Relaxed structures: GeS

In a sheet of GeS, every S atom was replaced by O, Se or Te. Each began in the structure of GeS, and the atoms and the in-plane lattice relaxed within its symmetry.

A sheet of GeS, relaxed in PBEsol (VASP):
4
Lattice="3.7348 0 0 0 4.0326 0 0 0 15.7002" pbc="T T F"
Ge 2.801 3.572 6.639
S 0.934 1.905 6.712
S 2.801 3.922 8.988
Ge 0.934 1.556 9.061

A sheet of GeSe, relaxed in PBEsol (VASP):
4
Lattice="3.944 0 0 0 4.0689 0 0 0 15.729" pbc="T T F"
Se 0.986 1.869 6.543
Ge 2.958 3.658 6.694
Ge 0.986 1.624 9.035
Se 2.958 3.903 9.186

A sheet of GeSe, relaxed in PBE (CP2K):
4
Lattice="3.9848 0 0 0 4.2554 0 0 0 15.729" pbc="T T F"
Se 0.996 2.003 6.549
Ge 2.989 3.778 6.663
Ge 0.996 1.65 9.066
Se 2.989 4.13 9.18

A sheet of GeSe, held on the lattice of GeS, relaxed in PBEsol (VASP):
4
Lattice="3.7339 0 0 0 4.0345 0 0 0 15.7002" pbc="T T F"
Se 0.933 1.827 6.5
Ge 2.8 3.654 6.686
Ge 0.933 1.636 9.014
Se 2.8 3.844 9.2

A sheet of GeSe, held on the lattice of GeS, relaxed in PBE (CP2K) (doubtful: it relaxed to a cell whose proportions differ from the given one's by over 8%):
4
Lattice="3.662 0 0 0 4.4564 0 0 0 15.7002" pbc="T T F"
Se 0.915 2.121 6.552
Ge 2.747 3.932 6.614
Ge 0.915 1.704 9.086
Se 2.747 4.349 9.148
